KZn2BSe3Cl2 (R32)

KZn2BSe3Cl2 was modelled from KZn2BO3Cl2 (R32) by replacing O by Se.

The geometry is from r2SCAN (our DFT code, 500 eV cutoff) under symmetry constraints. Single-point runs followed with the hybrid HSE06 (VASP). Values from PBEsol (our DFT code) follow a separate relaxation.

Computing times, on virtual CPUs of a shared AMD EPYC server
Method | k-points | One run
r2SCAN (our DFT code) | 5×5×5 | 69 s on 1 CPU
PBEsol (our DFT code) | 5×5×5 | 35 s on 1 CPU
r2SCAN+D3(BJ)-ATM (our DFT code) | 5×5×5 | 36 s on 1 CPU
HSE06 (VASP) | 3×3×3 | not given
DD-RSH-CAM (our DFT code) | 3×3×3 | 1.7 min on 1 CPU
HSE06+BSE (VASP) | 6×6×6 | not given
One run is the wall time to compute the 9-atom cell from scratch, at fixed geometry with those k-points, plus any analysis of its bands, orbitals and charges, which differs between methods. One run of DD-RSH-CAM (our DFT code) leaves out the run for its permittivity. The time of a method with +BSE in its name includes its semilocal bands and screening, but not the run whose gap it borrows.

An atom moved by 0.9 Å as the cell relaxed, so its bonds may not be those that it was built with. The cell's proportions changed by 64% as it relaxed. A machine-learned potential finds that this structure, once disturbed, distorts and gains at least 49 meV per atom.

data_KZn2BSe3Cl2
_symmetry_space_group_name_H-M 'R32'
_symmetry_Int_Tables_number 155
_cell_length_a 6.36
_cell_length_b 6.36
_cell_length_c 20.424
_cell_angle_alpha 90
_cell_angle_beta 90
_cell_angle_gamma 120
loop_
_atom_site_label
_atom_site_fract_x
_atom_site_fract_y
_atom_site_fract_z
B1 0 0 0.5
Se1 0 0.3048 0.5
Cl1 0 0 0.3249
K1 0 0 0
Zn1 0 0 0.2173

Band gap (eV): r2SCAN gives 2.90, HSE06 gives 3.53, PBEsol gives 2.41
Formation energy (eV/atom): r2SCAN gives −0.958, PBEsol gives −0.777
Volume per atom (Å³): r2SCAN gives 26.50, PBEsol gives 25.95
Harmonic-mean electron mass (m_e): r2SCAN gives 1.512, PBEsol gives 1.489

In r2SCAN the gap is nearly direct; the valence edge is mainly Se p. The machine-learned potential SevenNet-0 disagrees on the volume per atom, giving 31.16 Å³. The hybrid DD-RSH-CAM in our DFT code disagrees on the band gap, giving 4.46 eV. Excitons were added by the Bethe-Salpeter equation (HSE06+BSE, in VASP), on r2SCAN bands moved rigidly to the gap of HSE06. In tests, such excitons' binding energies lay 10 to 90% above those of published calculations. The ions are held still. In a polar crystal their screening weakens the real binding, at times severalfold if it is well under 1 eV. The equation's k-mesh and limited bands can put its refractive index 5% off, or 10% near the absorption edge. HSE06's gap is often 1 to 3 eV too narrow in a wide-gap crystal, and about 1 eV in a thin film, which puts the excitons too low by as much, and an index up to 15% too high. In HSE06+BSE, the lowest direct exciton's binding energy is 0.57 eV, the lowest bright exciton's energy is 2.97 eV and the mean refractive index at 589 nm is 2.32. The binding energy counts from the smallest direct gap, and that exciton is bright.

At 0 K, r2SCAN finds it unstable, with imaginary vibration at the zone centre (down to 38i cm⁻¹).